Computed properties of ScZn5 (F-43m)

ScZn5 was derived from ScCu5 (F-43m) by replacing Cu by Zn.

r2SCAN: meta-GGA DFT (our DFT code), gave the structure
HSE06: hybrid DFT (our DFT code), relaxed for itself
PET-OMat-S: machine-learned potential, relaxed for itself
HISS: hybrid DFT (our DFT code), relaxed for itself

Computing times, on virtual CPUs of a shared AMD EPYC server
Method | k-points | One run
r2SCAN (our DFT code) | 10×10×10 | 43 s on 1 CPU
TPSS (VASP) | 10×10×10 | not given
r2SCAN-L (VASP) | 10×10×10 | not given
HISS (our DFT code) | 8×8×8 | 38 s on 6 CPUs
HSE06 (our DFT code) | 8×8×8 | 51 s on 6 CPUs
PET-OMat-S | n/a | under 1 s on 1 CPU
One run is the wall time to compute the 6-atom cell from scratch, at fixed geometry with those k-points, plus any analysis of its bands, orbitals and charges, which differs between methods.

A machine-learned potential finds that this structure, once disturbed, distorts and gains at least 47 meV per atom. HSE06 tends to make a metal's bands too wide and its moments too large, so a GGA is often nearer to measurement. HISS tends to make a metal's bands too wide and its moments too large, so a GGA is often nearer to measurement. HISS is a doubly range-separated hybrid on PBE, with exact exchange only at middle range. The density of states is a broadened average over interpolated bands, and can be 20% or more from the value at the Fermi level itself.

The crystal is cubic (F-43m). Its primitive cell in JSON:
{"lattice_angstrom": [[0.0, 3.607, 3.607], [3.607, 0.0, 3.607], [3.607, 3.607, 0.0]], "species": ["Sc", "Zn", "Zn", "Zn", "Zn", "Zn"], "fractional": [[0.0, 0.0, 0.0], [0.75, 0.75, 0.75], [0.3744, 0.8769, 0.3744], [0.3744, 0.3744, 0.8769], [0.3744, 0.3744, 0.3744], [0.8769, 0.3744, 0.3744]]}

Formation energy (eV/atom): r2SCAN gives −0.135, HSE06 gives −0.115, PET-OMat-S gives −0.113
Volume per atom (Å³): r2SCAN gives 15.64, HSE06 gives 16.33, PET-OMat-S gives 16.40, HISS gives 16.11
Density of states at E_F (states/eV per atom): r2SCAN gives 0.40, HSE06 gives 0.34, HISS gives 0.32
Highest phonon at Γ (cm⁻¹): r2SCAN gives 289, HSE06 gives 276, PET-OMat-S gives 270, HISS gives 283

It has no band gap in r2SCAN, and the states at the Fermi level are mainly Sc d and Zn p. It has none in HISS or HSE06 either.

At 0 K, r2SCAN finds no imaginary vibration at the zone centre, though PBEsol in our DFT code finds almost no stiffness against one strain.